Relaxed structures: CrSi2

One point defect at a time was put into CrSi2: Si vacancy; Cr vacancy. The perfect cell has 27 atoms. Its lattice was held, and the atoms relaxed.

A neutral Si vacancy in CrSi2 (P6222), 27-atom cell, spin-polarized, relaxed in PBE (VASP):
{"group": "C2", "cell": {"a": 13.214, "b": 7.629, "c": 7.737, "beta": 124.7}, "sites": [["Cr", "2b", 0, 0.0099, 0.5], ["Cr", "4c", 0.027, 0.2485, 0.8305], ["Cr", "4c", 0.138, 0.7489, 0.1672], ["Cr", "4c", 0.1729, 0.4926, 0.5004], ["Cr", "4c", 0.2003, 0.7506, 0.847], ["Si", "2b", 0, 0.3577, 0.5], ["Si", "4c", 0.0244, 0.5873, 0.8047], ["Si", "4c", 0.0283, 0.9126, 0.8301], ["Si", "4c", 0.1362, 0.0813, 0.1653], ["Si", "4c", 0.1366, 0.4212, 0.159], ["Si", "4c", 0.1587, 0.822, 0.5052], ["Si", "4c", 0.1672, 0.1637, 0.5001], ["Si", "4c", 0.1935, 0.4225, 0.8294], ["Si", "4c", 0.1952, 0.082, 0.8315]]}

A neutral Cr vacancy in CrSi2 (P6222), 27-atom cell, relaxed in PBE (VASP):
{"group": "C2", "cell": {"a": 13.214, "b": 7.629, "c": 7.737, "beta": 124.7}, "sites": [["Cr", "4c", 0.0304, 0.1397, 0.3344], ["Cr", "4c", 0.1377, 0.6393, 0.6637], ["Cr", "4c", 0.1667, 0.3891, 0.999], ["Cr", "4c", 0.1932, 0.6375, 0.3358], ["Si", "2a", 0, 0.2217, 0], ["Si", "2a", 0, 0.5565, 0], ["Si", "4c", 0.028, 0.8064, 0.3234], ["Si", "4c", 0.029, 0.4727, 0.3333], ["Si", "4c", 0.1371, 0.9697, 0.6637], ["Si", "4c", 0.1383, 0.3061, 0.6642], ["Si", "4c", 0.1657, 0.0522, 0.995], ["Si", "4c", 0.1693, 0.7253, 0.0056], ["Si", "4c", 0.1876, 0.9715, 0.3237], ["Si", "4c", 0.194, 0.307, 0.334]]}
